Relaxed structures: Pb5SnS3Se3

In Pb5SnS3Se3, one S atom in 9 (site 1 of 3) was replaced by N or Sb. All runs used one cell of 36 atoms, in which the atoms and the lattice relaxed.

Pb5SnS3Se3 (P3m1), relaxed in PBEsol:
{"group": "P3m1", "cell": {"a": 4.221, "c": 20.71}, "sites": [["Pb", "1a", 0, 0, 0.5051], ["Pb", "1a", 0, 0, 0.9942], ["Pb", "1b", "1/3", "2/3", 0.3432], ["Pb", "1b", "1/3", "2/3", 0.8197], ["Pb", "1c", "2/3", "1/3", 0.1687], ["S", "1a", 0, 0, 0.7408], ["S", "1b", "1/3", "2/3", 0.5891], ["S", "1c", "2/3", "1/3", 0.4265], ["Se", "1a", 0, 0, 0.2579], ["Se", "1b", "1/3", "2/3", 0.0834], ["Se", "1c", "2/3", "1/3", 0.9089], ["Sn", "1c", "2/3", "1/3", 0.6625]]}

Pb5SnS3Se3 (P3m1), relaxed in r2SCAN+rVV10:
{"group": "P3m1", "cell": {"a": 4.254, "c": 20.843}, "sites": [["Pb", "1a", 0, 0, 0.5051], ["Pb", "1a", 0, 0, 0.9947], ["Pb", "1b", "1/3", "2/3", 0.1689], ["Pb", "1c", "2/3", "1/3", 0.3432], ["Pb", "1c", "2/3", "1/3", 0.8204], ["S", "1a", 0, 0, 0.7408], ["S", "1b", "1/3", "2/3", 0.4257], ["S", "1c", "2/3", "1/3", 0.5884], ["Se", "1a", 0, 0, 0.2574], ["Se", "1b", "1/3", "2/3", 0.9091], ["Se", "1c", "2/3", "1/3", 0.0833], ["Sn", "1b", "1/3", "2/3", 0.6629]]}

N substituting for S (site 1 of 3) in Pb5SnS3Se3 (P3m1), 1 in 9, spin-polarized, relaxed in r2SCAN:
{"group": "P31m", "cell": {"a": 7.41, "c": 20.913}, "sites": [["N", "1a", 0, 0, 0.2903], ["Pb", "1a", 0, 0, 0.0017], ["Pb", "1a", 0, 0, 0.4964], ["Pb", "2b", "1/3", "2/3", 0.0055], ["Pb", "2b", "1/3", "2/3", 0.49], ["Pb", "3c", 0, 0.3349, 0.6546], ["Pb", "3c", 0, 0.3495, 0.1798], ["Pb", "3c", 0, 0.6683, 0.8295], ["S", "2b", "1/3", "2/3", 0.2531], ["S", "3c", 0, 0.3165, 0.415], ["S", "3c", 0, 0.6531, 0.5754], ["Se", "1a", 0, 0, 0.7462], ["Se", "2b", "1/3", "2/3", 0.7422], ["Se", "3c", 0, 0.3288, 0.9176], ["Se", "3c", 0, 0.6572, 0.0917], ["Sn", "3c", 0, 0.731, 0.3311]]}

N substituting for S (site 1 of 3) in Pb5SnS3Se3 (P3m1), 1 in 9, spin-polarized, relaxed in PBEsol:
{"group": "P31m", "cell": {"a": 7.281, "c": 20.568}, "sites": [["N", "1a", 0, 0, 0.2791], ["Pb", "1a", 0, 0, 0.0061], ["Pb", "1a", 0, 0, 0.4929], ["Pb", "2b", "1/3", "2/3", 0.0071], ["Pb", "2b", "1/3", "2/3", 0.4865], ["Pb", "3c", 0, 0.3305, 0.1835], ["Pb", "3c", 0, 0.3329, 0.6531], ["Pb", "3c", 0, 0.6668, 0.83], ["S", "2b", "1/3", "2/3", 0.2588], ["S", "3c", 0, 0.3267, 0.4114], ["S", "3c", 0, 0.66, 0.5741], ["Se", "1a", 0, 0, 0.745], ["Se", "2b", "1/3", "2/3", 0.7432], ["Se", "3c", 0, 0.3307, 0.92], ["Se", "3c", 0, 0.6577, 0.0961], ["Sn", "3c", 0, 0.7227, 0.3269]]}

N substituting for S (site 1 of 3) in Pb5SnS3Se3 (P3m1), 1 in 9, spin-polarized, relaxed in r2SCAN+rVV10:
{"group": "P31m", "cell": {"a": 7.345, "c": 20.728}, "sites": [["N", "1a", 0, 0, 0.2848], ["Pb", "1a", 0, 0, 0.0041], ["Pb", "1a", 0, 0, 0.495], ["Pb", "2b", "1/3", "2/3", 0.0063], ["Pb", "2b", "1/3", "2/3", 0.4875], ["Pb", "3c", 0, 0.3335, 0.6537], ["Pb", "3c", 0, 0.3392, 0.1818], ["Pb", "3c", 0, 0.6672, 0.8297], ["S", "2b", "1/3", "2/3", 0.2562], ["S", "3c", 0, 0.321, 0.413], ["S", "3c", 0, 0.6563, 0.5747], ["Se", "1a", 0, 0, 0.7458], ["Se", "2b", "1/3", "2/3", 0.7428], ["Se", "3c", 0, 0.3295, 0.9191], ["Se", "3c", 0, 0.6565, 0.0944], ["Sn", "3c", 0, 0.7274, 0.3286]]}

Sb substituting for S (site 1 of 3) in Pb5SnS3Se3 (P3m1), 1 in 9, spin-polarized, relaxed in r2SCAN:
{"group": "P31m", "cell": {"a": 7.416, "c": 21.151}, "sites": [["Pb", "1a", 0, 0, 0.0011], ["Pb", "1a", 0, 0, 0.4912], ["Pb", "2b", "1/3", "2/3", 0.4947], ["Pb", "2b", "1/3", "2/3", 0.9994], ["Pb", "3c", 0, 0.3333, 0.6545], ["Pb", "3c", 0, 0.3345, 0.1727], ["Pb", "3c", 0, 0.6668, 0.8273], ["S", "2b", "1/3", "2/3", 0.2649], ["S", "3c", 0, 0.3293, 0.4193], ["S", "3c", 0, 0.6645, 0.5795], ["Sb", "1a", 0, 0, 0.2628], ["Se", "1a", 0, 0, 0.7454], ["Se", "2b", "1/3", "2/3", 0.7453], ["Se", "3c", 0, 0.3353, 0.9174], ["Se", "3c", 0, 0.6728, 0.0896], ["Sn", "3c", 0, 0.6512, 0.3366]]}

Sb substituting for S (site 1 of 3) in Pb5SnS3Se3 (P3m1), 1 in 9, spin-polarized, relaxed in PBEsol:
{"group": "P31m", "cell": {"a": 7.332, "c": 20.792}, "sites": [["Pb", "1a", 0, 0, 0.0022], ["Pb", "1a", 0, 0, 0.4942], ["Pb", "2b", "1/3", "2/3", 0.0026], ["Pb", "2b", "1/3", "2/3", 0.4955], ["Pb", "3c", 0, 0.3333, 0.6558], ["Pb", "3c", 0, 0.3423, 0.176], ["Pb", "3c", 0, 0.667, 0.8292], ["S", "2b", "1/3", "2/3", 0.263], ["S", "3c", 0, 0.3268, 0.4163], ["S", "3c", 0, 0.6637, 0.5766], ["Sb", "1a", 0, 0, 0.2609], ["Se", "1a", 0, 0, 0.7431], ["Se", "2b", "1/3", "2/3", 0.7429], ["Se", "3c", 0, 0.3351, 0.9157], ["Se", "3c", 0, 0.6733, 0.0885], ["Sn", "3c", 0, 0.6565, 0.3391]]}

Sb substituting for S (site 1 of 3) in Pb5SnS3Se3 (P3m1), 1 in 9, spin-polarized, relaxed in r2SCAN+rVV10:
{"group": "P31m", "cell": {"a": 7.376, "c": 20.945}, "sites": [["Pb", "1a", 0, 0, 0.0019], ["Pb", "1a", 0, 0, 0.4933], ["Pb", "2b", "1/3", "2/3", 0.0016], ["Pb", "2b", "1/3", "2/3", 0.4953], ["Pb", "3c", 0, 0.3331, 0.6555], ["Pb", "3c", 0, 0.3391, 0.1748], ["Pb", "3c", 0, 0.6669, 0.8287], ["S", "2b", "1/3", "2/3", 0.2637], ["S", "3c", 0, 0.3269, 0.4173], ["S", "3c", 0, 0.6635, 0.5775], ["Sb", "1a", 0, 0, 0.2615], ["Se", "1a", 0, 0, 0.7439], ["Se", "2b", "1/3", "2/3", 0.7437], ["Se", "3c", 0, 0.3355, 0.9163], ["Se", "3c", 0, 0.6736, 0.0887], ["Sn", "3c", 0, 0.6555, 0.3381]]}
